Relaxed structures: SnSSe

Sheets with different numbers of (0001) layers were taken from layered SnSSe, stacked as in the bulk. Each sheet stands free in vacuum, and its atoms and in-plane lattice relaxed.

A sheet of SnSSe (P3m1), 4 layers, relaxed in PBE+D3(BJ) (GPAW):
12
Lattice="3.7446 0 0 -1.8723 3.2429 0 0 0 33.7997" pbc="T T F"
Se 1.872 1.081 6.449
Sn 0 0 8.066
S 0 2.162 9.527
Se 1.872 1.081 12.391
Sn 0 0 14.005
S 0 2.162 15.465
Se 1.872 1.081 18.336
Sn 0 0 19.95
S 0 2.162 21.409
Se 1.872 1.081 24.268
Sn 0 0 25.883
S 0 2.162 27.344
